Magnetic moments of Ba3FeSb3 (Cmce)

The starting structure is that of Ba3AlSb3 (Cmce), with Al replaced by Fe.

Method
VASP relaxed the atoms and the lattice in PBE, with PBE PAW potentials (Fe_pv, Sb, Ba_sv_GW), a 520 eV cutoff, Gaussian smearing of 0.1 eV and 4×4×2 k-points along the computed cell's own vectors. The spins are collinear and spin–orbit coupling is left out, so no moment has an orbital part. An atom's moment is the part within a sphere round it, so the atoms' moments needn't add up to the cell's. In a test, such moments on V to Ni lay typically 0.2 to 0.4 μB from measured ordered moments. In a test, a search of spin orders like the one below ended with antiparallel spins for three in four known antiferromagnets, and with parallel ones for seven in eight ferromagnets.

Computing times, on virtual CPUs of a shared Intel Xeon server
Method | k-points | Work | Runs | Total CPU time
PBE (VASP) | 4×4×2 | 1 cell of 28 atoms, relaxed | 7 | 37 h
A total includes any relaxation, mostly from another method's geometry, and further runs for band edges, spin states, other properties or references, whose cells and meshes can differ.

The PBE formation energy is against the pure elements, each relaxed by the same method, and has no fitted corrections. In a test on known compounds, such values lay typically 0.05 eV per atom from measured enthalpies, and over 0.18 in one case of ten. It doesn't show whether the crystal is stable against other compounds.

Results
Property | Method and value
Net spin moment of the 28-atom cell | PBE gives 0.00 μB
Formation energy | PBE gives −0.771 eV/atom
Volume | PBE gives 38.26 Å³ per atom

In PBE the state given has antiparallel spins that cancel, and a gap at the computed k-points. Its spins started with sizes of 3 μB on Fe. The crystal was first relaxed from a start with parallel spins, and two other patterns of signs were then tried at that geometry. The lower lay 103 meV per atom of Fe below the first state, so it was relaxed in its turn and is the one given. The first had parallel spins, with a net moment of 15.99 μB for this cell. An order that wasn't tried may lie lower. The relaxation kept the symmetry of the atoms and their starting spins. Any distortions of under 0.02 Å were then averaged out.

Structure
The crystal is orthorhombic (Cmce). Its 28-atom cell in extended XYZ format, in Å:
28
Lattice="10.499 -3.6073 0 10.499 3.6073 0 0 0 14.1444" pbc="T T T"
Fe 8.804 0 7.072
Fe 1.695 0 0
Fe 12.194 0 7.072
Fe 19.303 0 0
Sb 13.783 -2.224 12.514
Sb 7.216 1.383 8.703
Sb 7.216 -1.383 5.442
Sb 13.783 2.224 1.631
Sb 7.216 2.224 1.631
Sb 13.783 -1.383 5.442
Sb 13.783 1.383 8.703
Sb 7.216 -2.224 12.514
Sb 10.499 1.444 5.687
Sb 10.499 -2.163 1.385
Sb 10.499 2.163 12.76
Sb 10.499 -1.444 8.457
Ba 14.152 1.412 12.309
Ba 6.846 -2.195 8.908
Ba 6.846 2.195 5.237
Ba 14.152 -1.412 1.835
Ba 6.846 -1.412 1.835
Ba 14.152 2.195 5.237
Ba 14.152 -2.195 8.908
Ba 6.846 1.412 12.309
Ba 10.499 2.276 9.177
Ba 10.499 -1.331 12.04
Ba 10.499 1.331 2.104
Ba 10.499 -2.276 4.968

Spin moments in μB, in the same order of atoms:
PBE: 2.96 2.96 −2.96 −2.96 0.05 0.05 0.05 0.05 −0.05 −0.05 −0.05 −0.05 0.00 0.00 0.00 0.00 0.00 0.00 0.00 0.00 0.00 0.00 0.00 0.00 0.00 0.00 0.00 0.00